Cd2HgSSeTe (C2)

This crystal was built from Zn3SSeTe (Imm2; itself made from ZnS by substitution) by replacing Zn by Cd, then replacing 33.3% of the Cd by Hg in an ordered pattern.

Method
We optimised the atoms and lattice with plane-wave r2SCAN in VASP, keeping the symmetry. We then ran the hybrid PBE0 (VASP) on the result. For comparison we relaxed it with PBEsol (VASP).

Computing times, on virtual CPUs of a shared Intel Xeon server
Method | k-points | One run
r2SCAN (VASP) | 4×4×4 | not given
r2SCAN (GPAW) | 4×4×4 | 11 min on 8 CPUs
PBEsol (VASP) | 4×4×4 | not given
MS2 (VASP) | 4×4×4 | not given
PBE0 (VASP) | 2×2×2 | not given
One run is the wall time to compute the 12-atom cell from scratch, at fixed geometry with those k-points, plus any analysis of its bands, orbitals and charges, which differs between methods.

Spin-orbit coupling is left out of the properties listed below, though the crystal holds Hg and Te. The formation energy's elemental references include the S8 molecule.

Structure
The crystal is monoclinic, C2 (No. 5), with a = 6.221 Å, b = 18.475 Å, c = 6.231 Å, β = 90.1°. Its sites are S 4c (0.252, 0.2552, 0.249); Cd 2a (0, 0.9876, 0), 2a (0, 0.3275, 0), 2b (0, 0.8284, 1/2), 2b (0, 0.1850, 1/2); Hg 2b (0, 0.4965, 1/2), 2a (0, 0.6746, 0); Se 4c (0.247, 0.4090, 0.748); Te 4c (0.238, 0.0860, 0.749).

Stability
At 0 K, the machine-learned potential PET-OMat-S finds no imaginary vibration in a supercell of 48 atoms. Its r2SCAN energy of mixing from Cd3SSeTe and Hg3SSeTe in the Imm2 structure is −7 meV/atom.

Properties
Property | r2SCAN | PBE0 | PBEsol
Band gap (eV) | 0.41 | 1.52 | 0.00
Formation energy (eV/atom) | −0.525 | n/a | −0.389
Volume per atom (Å³) | 29.84 | n/a | 29.09
Harmonic-mean electron mass (m_e) | 0.053 | n/a | n/a
Harmonic-mean hole mass (m_e) | 0.14 | n/a | n/a

In r2SCAN the gap is direct in this ordered cell.